Crystal record: FeCo10Ni (Pmm2)

The starting structure is that of Co (P6_3/mmc), with 1/12 of the Co replaced by Fe and 1/12 of the Co replaced by Ni in one ordered arrangement.

Structure relaxed by PBEsol in our DFT code. Also run on that structure: the hybrid HSEsol (our DFT code) and r2SCAN (VASP). Relaxed separately: the machine-learned potential PET-OMat-S.

Computing times, on virtual CPUs of a shared AMD EPYC server
Method | k-points | One run
PBEsol (our DFT code) | 13×3×7 | 2.8 min on 1 CPU
r2SCAN (VASP) | 13×3×7 | not given
OFR2 (VASP) | 13×3×7 | not given
HSEsol (our DFT code) | 12×3×7 | 2 min on 16 CPUs
HSE06 (our DFT code) | 12×3×7 | 2.7 min on 16 CPUs
PET-OMat-S | n/a | under 1 s on 1 CPU
PBEsol+DMFT (w2dynamics) | 14×8×4 | not given
One run is the wall time to compute the 12-atom cell from scratch, at fixed geometry with those k-points, plus any analysis of its bands, orbitals and charges, which differs between methods. DMFT's k-points and times are for primitive cells, which can have fewer atoms, and one run covers its bands and all the iterations of its loop.

HSEsol tends to make a metal's bands too wide and its moments too large, so a GGA is often nearer to measurement. HSEsol is HSE06's screened hybrid on PBEsol in place of PBE. The density of states is a broadened average over interpolated bands, and can be 20% or more from the value at the Fermi level itself. The spins were started parallel, and another order may lie lower.

Property | Method and value
Formation energy (eV/atom) | PBEsol gives 0.010, PET-OMat-S gives 0.005
Spin moment per atom (μB) | PBEsol gives 1.58, HSEsol gives 1.83, r2SCAN gives 1.71
Volume per atom (Å³) | PBEsol gives 10.45, PET-OMat-S gives 10.83
Bulk modulus (GPa) | PBEsol gives 237, PET-OMat-S gives 109
Density of states within 0.4 eV of E_F (states/eV per atom) | PBEsol gives 1.04, HSEsol gives 0.33, r2SCAN gives 0.79
Shear modulus (GPa) | PBEsol gives 110, PET-OMat-S gives 89
Debye temperature from elasticity (K) | PBEsol gives 522, PET-OMat-S gives 467

It has no band gap in PBEsol, and the states at the Fermi level are mainly Co d. It has none in HSEsol either. Dynamical mean-field theory (PBEsol+DMFT in w2dynamics; U = 7.3 eV and J = 0.88 eV on Co d; U = 6.6 eV and J = 0.82 eV on Fe d; U = 8.5 eV and J = 0.93 eV on Ni d) describes the paramagnet at 600 K. Such results depend on U and J. The paramagnet is a metal whose quasiparticles are damped, so its mass enhancement is rough. It has a mass enhancement of 2.1 and unscreened d moments of up to 1.5 μB.

At 0 K, PBEsol finds no imaginary vibration at the zone centre.

The crystal is orthorhombic (Pmm2). Its primitive cell in fractional coordinates:
a, b, c = 2.458, 11.979, 4.256 Å; α, β, γ = 90°, 90°, 90°
Fe 0.5 0.5 0.3316
Co 0.5 0.6689 0.6682
Co 0 0.8343 0.8338
Co 0.5 0 0.6659
Co 0 0.1657 0.8338
Co 0.5 0.3311 0.6682
Co 0 0.5 0.8305
Co 0 0.6694 0.1667
Co 0.5 0.8335 0.3335
Co 0.5 0.1665 0.3335
Co 0 0.3306 0.1667
Ni 0 0 0.1675